Relaxed structures from a DFT study of SiGe (F-43m) with Sn on 1.56% of the Ge sites (3.7×10²⁰ cm⁻³); ordered alloy, periodic array of neutral dopants, at the undoped r2SCAN lattice

They can include metastable forms, forms that only their symmetry keeps from distorting, and reference structures, such as a clean host or a free molecule. Many lattices were held, and may come from another functional.

A doped cell (63 Ge, 64 Si and 1 Sn atoms), relaxed in r2SCAN on the undoped crystal's lattice:
128
Lattice="0 11.0936 11.0936 11.0936 0 11.0936 11.0936 11.0936 0" pbc="T T T"
Sn 0 0 0
Ge 2.797 2.797 0.002
Ge 8.296 8.296 0.002
Si 4.172 4.172 1.387
Si 6.921 6.921 1.387
Si 1.462 1.462 1.462
Si 9.632 9.632 1.462
Ge 2.797 0.002 2.797
Ge 0.002 2.797 2.797
Ge 5.547 2.774 2.774
Ge 2.774 5.547 2.774
Ge 8.32 5.547 2.774
Ge 5.547 8.32 2.774
Ge 11.092 8.296 2.797
Ge 8.296 11.092 2.797
Si 4.172 1.387 4.172
Si 1.387 4.172 4.172
Si 6.933 4.16 4.16
Si 4.16 6.933 4.16
Si 9.707 6.921 4.172
Si 6.921 9.707 4.172
Si 12.479 9.708 4.161
Si 9.708 12.479 4.161
Ge 2.774 2.774 5.547
Ge 8.32 2.774 5.547
Ge 5.547 5.547 5.547
Ge 2.774 8.32 5.547
Ge 8.32 8.32 5.547
Ge 13.867 8.32 5.547
Ge 11.094 11.094 5.548
Ge 8.32 13.867 5.547
Si 6.921 1.387 6.921
Si 4.16 4.16 6.933
Si 9.707 4.172 6.921
Si 1.387 6.921 6.921
Si 6.933 6.933 6.933
Si 12.481 6.933 6.933
Si 4.172 9.707 6.921
Si 9.706 9.706 6.933
Si 15.254 9.706 6.933
Si 6.933 12.481 6.933
Si 12.481 12.481 6.933
Si 9.706 15.254 6.933
Ge 8.296 0.002 8.296
Ge 5.547 2.774 8.32
Ge 11.092 2.797 8.296
Ge 2.774 5.547 8.32
Ge 8.32 5.547 8.32
Ge 13.867 5.547 8.32
Ge 0.002 8.296 8.296
Ge 5.547 8.32 8.32
Ge 11.094 8.32 8.32
Ge 16.64 8.32 8.32
Ge 2.797 11.092 8.296
Ge 8.32 11.094 8.32
Ge 13.867 11.093 8.32
Ge 5.547 13.867 8.32
Ge 11.093 13.867 8.32
Ge 8.32 16.64 8.32
Si 9.632 1.462 9.632
Si 1.462 9.632 9.632
Si 6.921 4.172 9.707
Si 12.479 4.161 9.708
Si 4.172 6.921 9.707
Si 9.706 6.933 9.706
Si 15.254 6.933 9.706
Si 6.933 9.706 9.706
Si 12.481 9.707 9.707
Si 18.026 9.708 9.708
Si 4.161 12.479 9.708
Si 9.707 12.481 9.707
Si 15.254 12.481 9.706
Si 6.933 15.254 9.706
Si 12.481 15.254 9.706
Si 9.708 18.026 9.708
Ge 8.296 2.797 11.092
Ge 11.094 5.548 11.094
Ge 2.797 8.296 11.092
Ge 8.32 8.32 11.094
Ge 13.867 8.32 11.093
Ge 5.548 11.094 11.094
Ge 11.094 11.094 11.094
Ge 16.639 11.094 11.094
Ge 8.32 13.867 11.093
Ge 13.867 13.867 11.094
Ge 11.094 16.639 11.094
Ge 16.64 16.64 11.096
Si 9.708 4.161 12.479
Si 6.933 6.933 12.481
Si 12.481 6.933 12.481
Si 4.161 9.708 12.479
Si 9.707 9.707 12.481
Si 15.254 9.706 12.481
Si 6.933 12.481 12.481
Si 12.481 12.481 12.481
Si 18.026 12.479 12.479
Si 9.706 15.254 12.481
Si 15.254 15.254 12.481
Si 12.479 18.026 12.479
Ge 8.32 5.547 13.867
Ge 5.547 8.32 13.867
Ge 11.093 8.32 13.867
Ge 8.32 11.093 13.867
Ge 13.867 11.094 13.867
Ge 11.094 13.867 13.867
Ge 16.64 13.867 13.867
Ge 13.867 16.64 13.867
Si 9.706 6.933 15.254
Si 6.933 9.706 15.254
Si 12.481 9.706 15.254
Si 9.706 12.481 15.254
Si 15.254 12.481 15.254
Si 12.481 15.254 15.254
Si 18.027 15.253 15.253
Si 15.253 18.027 15.253
Ge 8.32 8.32 16.64
Ge 11.094 11.094 16.639
Ge 16.64 11.096 16.64
Ge 13.867 13.867 16.64
Ge 11.096 16.64 16.64
Ge 16.64 16.64 16.64
Ge 22.185 16.64 16.64
Ge 16.64 22.185 16.64
Si 9.708 9.708 18.026
Si 12.479 12.479 18.026
Si 15.253 15.253 18.027
Si 18.027 18.027 18.027
Ge 16.64 16.64 22.185
